Relaxed structures: Ba2ZrPbO6

Biaxial strain was applied to Ba2ZrPbO6 in the (111) plane. Positive strain is tensile. The atoms and the rest of the lattice relaxed, so that the only stress is the imposed one.

Ba2ZrPbO6 (Fm-3m), relaxed in PBEsol (VASP):
{"group": "Fm-3m", "cell": {"a": 8.449}, "sites": [["Ba", "8c", 0.25, 0.25, 0.25], ["O", "24e", 0, 0, 0.2451], ["Pb", "4b", 0, 0, 0.5], ["Zr", "4a", 0, 0, 0]]}

Ba2ZrPbO6 (Fm-3m), relaxed in TPSS (VASP):
{"group": "Fm-3m", "cell": {"a": 8.521}, "sites": [["Ba", "8c", 0.25, 0.25, 0.25], ["O", "24e", 0, 0, 0.2448], ["Pb", "4b", 0, 0, 0.5], ["Zr", "4a", 0, 0, 0]]}

Ba2ZrPbO6 (Fm-3m), -2% biaxial strain in the (111) plane, relaxed in PBEsol (VASP):
{"group": "R-3m", "cell": {"a": 5.855, "c": 14.882}, "sites": [["Ba", "6c", 0, 0, 0.2501], ["O", "18h", 0.0052, 0.5026, 0.748], ["Pb", "3b", 0, 0, 0.5], ["Zr", "3a", 0, 0, 0]]}

Ba2ZrPbO6 (Fm-3m), -2% biaxial strain in the (111) plane, relaxed in PBE (CP2K):
{"group": "R-3m", "cell": {"a": 5.97, "c": 15.133}, "sites": [["Ba", "6c", 0, 0, 0.2504], ["O", "18h", 0.0066, 0.5033, 0.7477], ["Pb", "3b", 0, 0, 0.5], ["Zr", "3a", 0, 0, 0]]}

Ba2ZrPbO6 (Fm-3m), -1% biaxial strain in the (111) plane, relaxed in PBEsol (VASP):
{"group": "R-3m", "cell": {"a": 5.914, "c": 14.755}, "sites": [["Ba", "6c", 0, 0, 0.25], ["O", "18h", 0.0059, 0.5029, 0.7482], ["Pb", "3b", 0, 0, 0.5], ["Zr", "3a", 0, 0, 0]]}

Ba2ZrPbO6 (Fm-3m), -1% biaxial strain in the (111) plane, relaxed in PBE (CP2K):
{"group": "R-3m", "cell": {"a": 6.031, "c": 15.023}, "sites": [["Ba", "6c", 0, 0, 0.2502], ["O", "18h", 0.0073, 0.5036, 0.7479], ["Pb", "3b", 0, 0, 0.5], ["Zr", "3a", 0, 0, 0]]}

Ba2ZrPbO6 (Fm-3m), +1% biaxial strain in the (111) plane, relaxed in PBEsol (VASP):
{"group": "R-3m", "cell": {"a": 6.034, "c": 14.52}, "sites": [["Ba", "6c", 0, 0, 0.25], ["O", "18h", 0.0071, 0.5036, 0.7485], ["Pb", "3b", 0, 0, 0.5], ["Zr", "3a", 0, 0, 0]]}

Ba2ZrPbO6 (Fm-3m), +1% biaxial strain in the (111) plane, relaxed in PBE (CP2K):
{"group": "R-3m", "cell": {"a": 6.153, "c": 14.824}, "sites": [["Ba", "6c", 0, 0, 0.2498], ["O", "18h", 0.0087, 0.5043, 0.7481], ["Pb", "3b", 0, 0, 0.5], ["Zr", "3a", 0, 0, 0]]}

Ba2ZrPbO6 (Fm-3m), +2% biaxial strain in the (111) plane, relaxed in PBEsol (VASP):
{"group": "R-3m", "cell": {"a": 6.094, "c": 14.414}, "sites": [["Ba", "6c", 0, 0, 0.25], ["O", "18h", 0.0077, 0.5039, 0.7487], ["Pb", "3b", 0, 0, 0.5], ["Zr", "3a", 0, 0, 0]]}

Ba2ZrPbO6 (Fm-3m), +2% biaxial strain in the (111) plane, relaxed in PBE (Quantum ESPRESSO):
{"group": "R-3m", "cell": {"a": 6.173, "c": 14.621}, "sites": [["Ba", "6c", 0, 0, 0.2499], ["O", "18h", 0.0083, 0.5042, 0.7486], ["Pb", "3b", 0, 0, 0.5], ["Zr", "3a", 0, 0, 0]]}

Ba2ZrPbO6 (Fm-3m), +2% biaxial strain in the (111) plane, relaxed in TPSS (VASP):
{"group": "R-3m", "cell": {"a": 6.146, "c": 14.539}, "sites": [["Ba", "6c", 0, 0, 0.2499], ["O", "18h", 0.008, 0.504, 0.7486], ["Pb", "3b", 0, 0, 0.5], ["Zr", "3a", 0, 0, 0]]}

Ba2ZrPbO6 (Fm-3m), +2% biaxial strain in the (111) plane, other dimensions held, relaxed in PBEsol (VASP):
{"group": "R-3m", "cell": {"a": 6.094, "c": 14.633}, "sites": [["Ba", "6c", 0, 0, 0.2499], ["O", "18h", 0.0077, 0.5038, 0.7485], ["Pb", "3b", 0, 0, 0.5], ["Zr", "3a", 0, 0, 0]]}

Ba2ZrPbO6 (Fm-3m), +2% biaxial strain in the (111) plane, other dimensions held, relaxed in PBE (CP2K):
{"group": "R-3m", "cell": {"a": 6.213, "c": 14.921}, "sites": [["Ba", "6c", 0, 0, 0.2497], ["O", "18h", 0.0094, 0.5047, 0.7481], ["Pb", "3b", 0, 0, 0.5], ["Zr", "3a", 0, 0, 0]]}
